Relaxed structures: La2Au4AgPb

In La2Au4AgPb, every Pb atom was replaced by Al, In or Sn. Each began in the structure of La2Au4AgPb, and the atoms and the lattice relaxed within its symmetry.

La2Au4AgAl (R-3m), unstable to distortion according to a learned potential, relaxed in PBE (GPAW):
{"group": "R-3m", "cell": {"a": 5.167, "c": 23.695}, "sites": [["Ag", "3a", 0, 0, 0], ["Al", "3b", 0, 0, 0.5], ["Au", "6c", 0, 0, 0.125], ["Au", "6c", 0, 0, 0.3885], ["La", "6c", 0, 0, 0.2537]]}

La2Au4AgAl (R-3m), held on the lattice of La2Au4AgPb, relaxed in PBE (GPAW):
{"group": "R-3m", "cell": {"a": 5.132, "c": 25.235}, "sites": [["Ag", "3a", 0, 0, 0], ["Al", "3b", 0, 0, 0.5], ["Au", "6c", 0, 0, 0.1316], ["Au", "6c", 0, 0, 0.3826], ["La", "6c", 0, 0, 0.253]]}
